Relaxed structures: Sc2ZnN

Films of Sc2ZnN were cut with (001) or (110) faces. Each has the bulk's composition, and bare surfaces. Indices refer to the conventional cell of the ordered crystal (Cmcm). The in-plane lattice was held at the bulk's, and all atoms relaxed.

Sc2ZnN (Cmcm), relaxed in r2SCAN:
{"group": "Cmcm", "cell": {"a": 3.181, "b": 17.016, "c": 4.45}, "sites": [["N", "4c", 0, 0.2993, 0.25], ["Sc", "4c", 0, 0.1076, 0.75], ["Sc", "4c", 0, 0.2902, 0.75], ["Zn", "4c", 0, 0.4603, 0.75]]}

The (001) surface of Sc2ZnN (Cmcm), 13.3 Å film, relaxed in r2SCAN:
24
Lattice="8.6556 -0.007 0 -0.5821 3.1277 0 0 0 24.0546" pbc="T T F"
Zn 0.342 1.682 6.448
N 4.994 0.93 6.472
Sc 3.266 2.226 6.497
Sc 6.233 2.778 6.526
N 3.086 2.192 8.65
Sc 1.833 0.341 8.691
Sc 4.882 0.909 8.72
Zn 7.699 1.433 8.696
N 5.019 0.934 10.925
Zn 0.381 1.689 10.901
Sc 3.228 2.219 10.909
Sc 6.279 2.787 10.932
Sc 1.794 0.334 13.122
Sc 4.846 0.902 13.146
N 3.054 2.186 13.13
Zn 7.693 1.432 13.153
Sc 3.191 2.212 15.335
N 4.988 0.928 15.405
Zn 0.375 1.688 15.359
Sc 6.241 2.78 15.364
Sc 1.84 0.343 17.529
Sc 4.807 0.895 17.558
Zn 7.731 1.439 17.606
N 3.079 2.191 17.582

The (001) surface of Sc2ZnN (Cmcm), 13.3 Å film, relaxed in PBEsol:
24
Lattice="8.5959 0.0001 0 -0.5756 3.0925 0 0 0 24.0546" pbc="T T F"
N 4.975 0.926 6.501
Zn 0.347 1.664 6.486
Sc 3.247 2.204 6.531
Sc 6.185 2.751 6.57
Sc 1.825 0.34 8.711
Sc 4.843 0.901 8.738
Zn 7.641 1.422 8.72
N 3.053 2.168 8.672
N 5 0.931 10.932
Zn 0.385 1.671 10.91
Sc 3.211 2.198 10.916
Sc 6.235 2.76 10.944
Sc 1.785 0.332 13.111
Sc 4.809 0.895 13.139
Zn 7.635 1.421 13.145
N 3.021 2.162 13.122
Zn 0.379 1.67 15.335
Sc 3.177 2.191 15.317
Sc 6.195 2.753 15.344
N 4.968 0.925 15.382
Sc 1.835 0.342 17.485
Sc 4.773 0.888 17.524
Zn 7.673 1.428 17.569
N 3.045 2.167 17.553

The (110) surface of Sc2ZnN (Cmcm), 9.3 Å film, relaxed in r2SCAN:
24
Lattice="4.4502 0 0 0 8.6556 0 0 0 21.6111" pbc="T T F"
Sc 1.113 1.439 6.782
Sc 1.113 4.81 6.879
N 3.338 4.888 7.123
Zn 1.113 7.567 8.047
Zn 3.338 0.293 8.066
N 1.113 3.011 8.175
Sc 3.338 3.179 8.264
Sc 3.338 6.157 8.764
Sc 1.113 1.243 9.722
Sc 1.113 4.281 10.117
N 3.338 4.37 10.128
Zn 1.113 7.126 10.792
Zn 3.338 8.446 10.819
N 1.113 2.547 11.483
Sc 3.338 2.636 11.494
Sc 3.338 5.674 11.889
Sc 1.113 0.76 12.847
Sc 1.113 3.738 13.347
N 3.338 3.906 13.436
Zn 1.113 6.624 13.545
Zn 3.338 8.005 13.564
N 1.113 2.029 14.488
Sc 3.338 2.107 14.732
Sc 3.338 5.477 14.829

The (110) surface of Sc2ZnN (Cmcm), 9.3 Å film, relaxed in PBEsol:
24
Lattice="4.4225 0 0 0 8.5959 0 0 0 21.6111" pbc="T T F"
Sc 1.106 1.421 6.82
Sc 1.106 4.753 6.928
N 3.317 4.838 7.14
Zn 3.317 0.279 8.111
Zn 1.106 7.501 8.081
N 1.106 2.968 8.208
Sc 3.317 3.143 8.303
Sc 3.317 6.094 8.778
Sc 1.106 1.241 9.731
Sc 1.106 4.246 10.123
N 3.317 4.35 10.131
Zn 1.106 7.074 10.794
Zn 3.317 8.391 10.817
N 1.106 2.519 11.48
Sc 3.317 2.623 11.488
Sc 3.317 5.628 11.88
Sc 1.106 0.775 12.833
Sc 1.106 3.726 13.309
N 3.317 3.901 13.403
Zn 1.106 6.589 13.5
Zn 3.317 7.964 13.53
N 1.106 2.031 14.471
Sc 3.317 2.116 14.683
Sc 3.317 5.448 14.791
